Relaxed structures: NiPt

In NiPt, one Ni atom in 16 was replaced by Al, Zn or Ag. All runs used one cell of 32 atoms, in which the atoms and the lattice relaxed.

Al substituting for Ni in NiPt (P4/mmm), 1 in 16, spin-polarized, relaxed in r2SCAN:
{"group": "I4/mmm", "cell": {"a": 7.688, "c": 14.267}, "sites": [["Al", "2a", 0, 0, 0], ["Ni", "2b", 0, 0, 0.5], ["Ni", "4c", 0, 0.5, 0], ["Ni", "4d", 0, 0.5, 0.25], ["Ni", "4e", 0, 0, 0.2498], ["Ni", "8f", 0.25, 0.25, 0.25], ["Ni", "8h", 0.2472, 0.2472, 0.5], ["Pt", "16n", 0, 0.2499, 0.3746], ["Pt", "16n", 0, 0.2506, 0.1246]]}

Al substituting for Ni in NiPt (P4/mmm), 1 in 16, spin-polarized, relaxed in PBEsol:
{"group": "I4/mmm", "cell": {"a": 7.614, "c": 14.245}, "sites": [["Al", "2a", 0, 0, 0], ["Ni", "2b", 0, 0, 0.5], ["Ni", "4c", 0, 0.5, 0], ["Ni", "4d", 0, 0.5, 0.25], ["Ni", "4e", 0, 0, 0.2496], ["Ni", "8f", 0.25, 0.25, 0.25], ["Ni", "8h", 0.2471, 0.2471, 0.5], ["Pt", "16n", 0, 0.2498, 0.3746], ["Pt", "16n", 0, 0.2507, 0.1246]]}

Zn substituting for Ni in NiPt (P4/mmm), 1 in 16, spin-polarized, relaxed in r2SCAN:
{"group": "I4/mmm", "cell": {"a": 7.681, "c": 14.302}, "sites": [["Ni", "2b", 0, 0, 0.5], ["Ni", "4c", 0, 0.5, 0], ["Ni", "4d", 0, 0.5, 0.25], ["Ni", "4e", 0, 0, 0.2498], ["Ni", "8f", 0.25, 0.25, 0.25], ["Ni", "8h", 0.2482, 0.2482, 0.5], ["Pt", "16n", 0, 0.2497, 0.3749], ["Pt", "16n", 0, 0.2515, 0.126], ["Zn", "2a", 0, 0, 0]]}

Zn substituting for Ni in NiPt (P4/mmm), 1 in 16, spin-polarized, relaxed in PBEsol:
{"group": "I4/mmm", "cell": {"a": 7.609, "c": 14.266}, "sites": [["Ni", "2b", 0, 0, 0.5], ["Ni", "4c", 0, 0.5, 0], ["Ni", "4d", 0, 0.5, 0.25], ["Ni", "4e", 0, 0, 0.2497], ["Ni", "8f", 0.25, 0.25, 0.25], ["Ni", "8h", 0.248, 0.248, 0.5], ["Pt", "16n", 0, 0.2498, 0.3749], ["Pt", "16n", 0, 0.2514, 0.1258], ["Zn", "2a", 0, 0, 0]]}

Ag substituting for Ni in NiPt (P4/mmm), 1 in 16, spin-polarized, relaxed in r2SCAN:
{"group": "I4/mmm", "cell": {"a": 7.686, "c": 14.434}, "sites": [["Ag", "2a", 0, 0, 0], ["Ni", "2b", 0, 0, 0.5], ["Ni", "4c", 0, 0.5, 0], ["Ni", "4d", 0, 0.5, 0.25], ["Ni", "4e", 0, 0, 0.2498], ["Ni", "8f", 0.25, 0.25, 0.25], ["Ni", "8h", 0.2466, 0.2466, 0.5], ["Pt", "16n", 0, 0.2491, 0.3752], ["Pt", "16n", 0, 0.2547, 0.1295]]}

Ag substituting for Ni in NiPt (P4/mmm), 1 in 16, spin-polarized, relaxed in PBEsol:
{"group": "I4/mmm", "cell": {"a": 7.615, "c": 14.385}, "sites": [["Ag", "2a", 0, 0, 0], ["Ni", "2b", 0, 0, 0.5], ["Ni", "4c", 0, 0.5, 0], ["Ni", "4d", 0, 0.5, 0.25], ["Ni", "4e", 0, 0, 0.25], ["Ni", "8f", 0.25, 0.25, 0.25], ["Ni", "8h", 0.2469, 0.2469, 0.5], ["Pt", "16n", 0, 0.2491, 0.3749], ["Pt", "16n", 0, 0.2544, 0.1289]]}
